Relaxed structures: HfZrS2Se2

Sheets with different numbers of (100) layers were taken from layered HfZrS2Se2, stacked as in the bulk. Indices refer to the conventional cell of the ordered crystal (Cm). On the hexagonal axes of the simpler crystal in which Zr and Hf aren't told apart, (100) is of the type {0001}. Each sheet stands free in vacuum, and its atoms and in-plane lattice relaxed.

HfZrS2Se2 (Cm), relaxed in PBE+D3(BJ) (VASP):
{"group": "Cm", "cell": {"a": 13.408, "b": 3.674, "c": 6.356, "beta": 118.27}, "sites": [["Hf", "2a", 0.494, 0.5, 0.9937], ["S", "2a", 0.3739, 0.5, 0.5445], ["S", "2a", 0.375, 0, 0.0379], ["Se", "2a", 0.1322, 0, 0.4643], ["Se", "2a", 0.1323, 0.5, 0.9669], ["Zr", "2a", 0.4927, 0, 0.4927]]}

A sheet of HfZrS2Se2 (Cm), 1 layer, relaxed in PBE+D3(BJ) (VASP):
6
Lattice="6.3783 0 0 0 3.6873 0 0 0 16.0509" pbc="T T F"
S 2.102 0 6.502
S 5.341 1.844 6.515
Hf 0.002 0 7.917
Zr 3.189 1.844 7.9
Se 4.259 0 9.549
Se 1.054 1.844 9.551

A sheet of HfZrS2Se2 (Cm), 2 layers, relaxed in PBE+D3(BJ) (VASP):
12
Lattice="6.3666 0 0 0 3.6805 0 0 0 21.9553" pbc="T T F"
S 2.098 0 6.487
S 5.328 1.84 6.499
Hf 0.001 0 7.902
Zr 3.181 1.84 7.891
Se 4.251 0 9.536
Se 1.05 1.84 9.536
S 2.147 0 12.432
S 5.279 1.84 12.419
Zr -0.001 0 13.816
Hf 3.183 1.84 13.838
Se 4.235 0 15.471
Se 1.066 1.84 15.469
